Relaxed structures: Cs2Na2STe

In Cs2Na2STe, every Cs atom was replaced by Li, K or Rb. Each began in the structure of Cs2Na2STe, and the atoms and the lattice relaxed within its symmetry.

Cs2Na2STe (P4mm), relaxed in r2SCAN (VASP):
{"group": "P4mm", "cell": {"a": 5.052, "c": 8.306}, "sites": [["Cs", "1a", 0, 0, 0.0012], ["Cs", "1b", 0.5, 0.5, 0.2987], ["Na", "2c", 0, 0.5, 0.6833], ["S", "1b", 0.5, 0.5, 0.8577], ["Te", "1a", 0, 0, 0.4669]]}

Cs2Na2STe (P4mm), relaxed in PBEsol (VASP):
{"group": "P4mm", "cell": {"a": 4.983, "c": 8.247}, "sites": [["Cs", "1a", 0, 0, 0.0025], ["Cs", "1b", 0.5, 0.5, 0.298], ["Na", "2c", 0, 0.5, 0.6831], ["S", "1b", 0.5, 0.5, 0.8631], ["Te", "1a", 0, 0, 0.4614]]}

Cs2Na2STe (P4mm), relaxed in PBEsol+D3(BJ) (SIESTA):
{"group": "P4mm", "cell": {"a": 4.838, "c": 8.134}, "sites": [["Cs", "1a", 0, 0, 0.0037], ["Cs", "1b", 0.5, 0.5, 0.2927], ["Na", "2c", 0, 0.5, 0.6839], ["S", "1b", 0.5, 0.5, 0.8681], ["Te", "1a", 0, 0, 0.4589]]}

Li2Na2STe (P4mm), unstable to distortion according to a learned potential, relaxed in r2SCAN (VASP):
{"group": "P4mm", "cell": {"a": 4.352, "c": 7.238}, "sites": [["Li", "1a", 0, 0, 0.0384], ["Li", "1b", 0.5, 0.5, 0.2564], ["Na", "2c", 0, 0.5, 0.6875], ["S", "1b", 0.5, 0.5, 0.9225], ["Te", "1a", 0, 0, 0.3989]]}

Li2Na2STe (P4mm), unstable to distortion according to a learned potential, relaxed in PBEsol (VASP):
{"group": "P4mm", "cell": {"a": 4.307, "c": 7.232}, "sites": [["Li", "1a", 0, 0, 0.034], ["Li", "1b", 0.5, 0.5, 0.2614], ["Na", "2c", 0, 0.5, 0.6871], ["S", "1b", 0.5, 0.5, 0.9261], ["Te", "1a", 0, 0, 0.3955]]}

Li2Na2STe (P4mm), unstable to distortion according to a learned potential, relaxed in PBEsol+D3(BJ) (SIESTA):
{"group": "P4mm", "cell": {"a": 4.17, "c": 7.183}, "sites": [["Li", "1a", 0, 0, 0.0262], ["Li", "1b", 0.5, 0.5, 0.2703], ["Na", "2c", 0, 0.5, 0.6862], ["S", "1b", 0.5, 0.5, 0.9308], ["Te", "1a", 0, 0, 0.3914]]}

K2Na2STe (P4mm), relaxed in PBEsol (VASP):
{"group": "P4mm", "cell": {"a": 4.765, "c": 7.86}, "sites": [["K", "1a", 0, 0, 0.0059], ["K", "1b", 0.5, 0.5, 0.2947], ["Na", "2c", 0, 0.5, 0.6844], ["S", "1b", 0.5, 0.5, 0.8835], ["Te", "1a", 0, 0, 0.4382]]}

K2Na2STe (P4mm), relaxed in PBEsol+D3(BJ) (SIESTA):
{"group": "P4mm", "cell": {"a": 4.641, "c": 7.742}, "sites": [["K", "1a", 0, 0, 0.0041], ["K", "1b", 0.5, 0.5, 0.2936], ["Na", "2c", 0, 0.5, 0.6849], ["S", "1b", 0.5, 0.5, 0.8885], ["Te", "1a", 0, 0, 0.4352]]}

Rb2Na2STe (P4mm), relaxed in PBEsol (VASP):
{"group": "P4mm", "cell": {"a": 4.882, "c": 8.002}, "sites": [["Na", "2c", 0, 0.5, 0.6839], ["Rb", "1a", 0, 0, 0.0024], ["Rb", "1b", 0.5, 0.5, 0.2984], ["S", "1b", 0.5, 0.5, 0.8737], ["Te", "1a", 0, 0, 0.449]]}

Rb2Na2STe (P4mm), relaxed in PBEsol+D3(BJ) (SIESTA):
{"group": "P4mm", "cell": {"a": 4.755, "c": 7.881}, "sites": [["Na", "2c", 0, 0.5, 0.6846], ["Rb", "1a", 0, 0, 0.0015], ["Rb", "1b", 0.5, 0.5, 0.2957], ["S", "1b", 0.5, 0.5, 0.8783], ["Te", "1a", 0, 0, 0.4465]]}

Rb2Na2STe (P4mm), held on the lattice of Cs2Na2STe, relaxed in r2SCAN (VASP):
{"group": "P4mm", "cell": {"a": 5.051, "c": 8.306}, "sites": [["Na", "2c", 0, 0.5, 0.6829], ["Rb", "1a", 0, 0, 0.0007], ["Rb", "1b", 0.5, 0.5, 0.3041], ["S", "1b", 0.5, 0.5, 0.8653], ["Te", "1a", 0, 0, 0.4553]]}

Rb2Na2STe (P4mm), held on the lattice of Cs2Na2STe, relaxed in PBEsol (VASP):
{"group": "P4mm", "cell": {"a": 4.982, "c": 8.248}, "sites": [["Na", "2c", 0, 0.5, 0.6829], ["Rb", "1a", 0, 0, 0.0027], ["Rb", "1b", 0.5, 0.5, 0.3023], ["S", "1b", 0.5, 0.5, 0.8697], ["Te", "1a", 0, 0, 0.4508]]}

Rb2Na2STe (P4mm), held on the lattice of Cs2Na2STe, relaxed in PBEsol+D3(BJ) (SIESTA):
{"group": "P4mm", "cell": {"a": 4.837, "c": 8.134}, "sites": [["Na", "2c", 0, 0.5, 0.6837], ["Rb", "1a", 0, 0, 0.0028], ["Rb", "1b", 0.5, 0.5, 0.2966], ["S", "1b", 0.5, 0.5, 0.8766], ["Te", "1a", 0, 0, 0.4477]]}
